Relaxed structures: TaGaOCl4

In TaGaOCl4, every O atom was replaced by S or Se. Each began in the structure of TaGaOCl4, and the atoms and the lattice relaxed within its symmetry.

TaGaOCl4 (C2), relaxed in vdW-DF2 (VASP):
{"group": "C2", "cell": {"a": 12.558, "b": 3.966, "c": 7.377, "beta": 108.1}, "sites": [["Cl", "4c", 0.1392, 0.6052, 0.3318], ["Cl", "4c", 0.1459, 0.6067, 0.8086], ["Ga", "2a", 0, 0.0779, 0], ["O", "2b", 0, 0.0986, 0.5], ["Ta", "2b", 0, 0.5691, 0.5]]}

TaGaOCl4 (C2), relaxed in optB88-vdW (SIESTA):
{"group": "C2", "cell": {"a": 11.964, "b": 3.881, "c": 7.065, "beta": 107.71}, "sites": [["Cl", "4c", 0.145, 0.6018, 0.3297], ["Cl", "4c", 0.1482, 0.6025, 0.8173], ["Ga", "2a", 0, 0.0887, 0], ["O", "2b", 0, 0.0946, 0.5], ["Ta", "2b", 0, 0.5776, 0.5]]}

TaGaSCl4 (C2), unstable to distortion according to a learned potential, relaxed in rVV10 (our DFT code):
{"group": "C2", "cell": {"a": 11.04, "b": 5.515, "c": 6.62, "beta": 115.74}, "sites": [["Cl", "4c", 0.127, 0.609, 0.2933], ["Cl", "4c", 0.1942, 0.6326, 0.8291], ["Ga", "2a", 0, 0.0365, 0], ["S", "2b", 0, 0.1259, 0.5], ["Ta", "2b", 0, 0.5237, 0.5]]}

TaGaSCl4 (C2), unstable to distortion according to a learned potential, relaxed in optB88-vdW (SIESTA):
{"group": "C2", "cell": {"a": 10.963, "b": 5.413, "c": 6.551, "beta": 116.15}, "sites": [["Cl", "4c", 0.1317, 0.6054, 0.3006], ["Cl", "4c", 0.1919, 0.634, 0.8366], ["Ga", "2a", 0, 0.0462, 0], ["S", "2b", 0, 0.1204, 0.5], ["Ta", "2b", 0, 0.5239, 0.5]]}

TaGaSeCl4 (C2), relaxed in rVV10 (our DFT code):
{"group": "C2", "cell": {"a": 11.002, "b": 5.793, "c": 6.573, "beta": 116.47}, "sites": [["Cl", "4c", 0.1247, 0.6096, 0.2906], ["Cl", "4c", 0.1982, 0.633, 0.8328], ["Ga", "2a", 0, 0.032, 0], ["Se", "2b", 0, 0.1247, 0.5], ["Ta", "2b", 0, 0.5274, 0.5]]}

TaGaSeCl4 (C2), relaxed in vdW-DF2 (VASP):
{"group": "C2", "cell": {"a": 11.303, "b": 6.124, "c": 6.793, "beta": 117.33}, "sites": [["Cl", "4c", 0.1239, 0.6086, 0.2999], ["Cl", "4c", 0.1956, 0.6323, 0.8309], ["Ga", "2a", 0, 0.0203, 0], ["Se", "2b", 0, 0.1422, 0.5], ["Ta", "2b", 0, 0.5249, 0.5]]}

TaGaSeCl4 (C2), relaxed in optB88-vdW (SIESTA):
{"group": "C2", "cell": {"a": 10.997, "b": 5.671, "c": 6.514, "beta": 117.5}, "sites": [["Cl", "4c", 0.1284, 0.6044, 0.2982], ["Cl", "4c", 0.1963, 0.6363, 0.8423], ["Ga", "2a", 0, 0.0396, 0], ["Se", "2b", 0, 0.1198, 0.5], ["Ta", "2b", 0, 0.5284, 0.5]]}
